Crystal record: SrCu2GeP (I4mm)

This crystal was built from SrPd2GeP (I4mm) by replacing Pd by Cu.

Structure relaxed by r2SCAN in our DFT code. Relaxed separately: PBEsol (our DFT code).

Computing times, on virtual CPUs of a shared AMD EPYC server
Method | k-points | One run
r2SCAN (our DFT code) | 10×10×10 | 62 s on 1 CPU
PBEsol (our DFT code) | 10×10×10 | 27 s on 1 CPU
SCAN (VASP) | 10×10×10 | not given
HSE06 (our DFT code) | 8×8×8 | 49 s on 6 CPUs
One run is the wall time to compute the 5-atom cell from scratch, at fixed geometry with those k-points, plus any analysis of its bands, orbitals and charges, which differs between methods.

The formation energy's elemental references include orthorhombic P. The plasma energy is the unscreened one, from the bands' slopes on the Fermi surface, which was sampled on a fine grid of its own, and not on the k-mesh. It is not the plasmon's energy, which is shifted by transitions between bands. Among metals that have been measured, Drude fits to optical data mostly come within 10% of such values for simple and noble metals. They are up to about 40% lower for transition metals and their compounds, and lower still for strongly correlated ones. The mean over directions is a root mean square. The resistivity is only the part that phonons cause in a perfect, ordered crystal, by the Boltzmann equation with harmonic phonons and no thermal expansion. In tests, half of 74 compounds measured 1.1 to 2 times r2SCAN's value, or 1.2 to 2.1 times PBEsol's, in part from their defects. A quarter measured more, carbides often several times as much, and a few about a third less than was computed. The mean over directions is the inverse of the mean conductivity, and is near a polycrystal's value.

data_SrCu2GeP
_symmetry_space_group_name_H-M 'I4mm'
_symmetry_Int_Tables_number 107
_cell_length_a 4.159
_cell_length_b 4.159
_cell_length_c 10.077
_cell_angle_alpha 90
_cell_angle_beta 90
_cell_angle_gamma 90
loop_
_atom_site_label
_atom_site_fract_x
_atom_site_fract_y
_atom_site_fract_z
P1 0 0 0.3793
Ge1 0 0 0.624
Sr1 0 0 0.9987
Cu1 0 0.5 0.2536

Method | Formation energy (eV/atom) | Volume per atom (Å³) | Resistivity from phonons at 300 K (mean over directions), in μΩ cm | Drude plasma energy (mean over directions), in eV
r2SCAN | −0.542 | 17.43 | 16.3 | 4.54
PBEsol | −0.528 | 16.92 | 15.2 | 4.53

It has no band gap in r2SCAN. It has none in HSE06 either.

At 0 K, r2SCAN finds no imaginary vibration in a supercell of 135 atoms.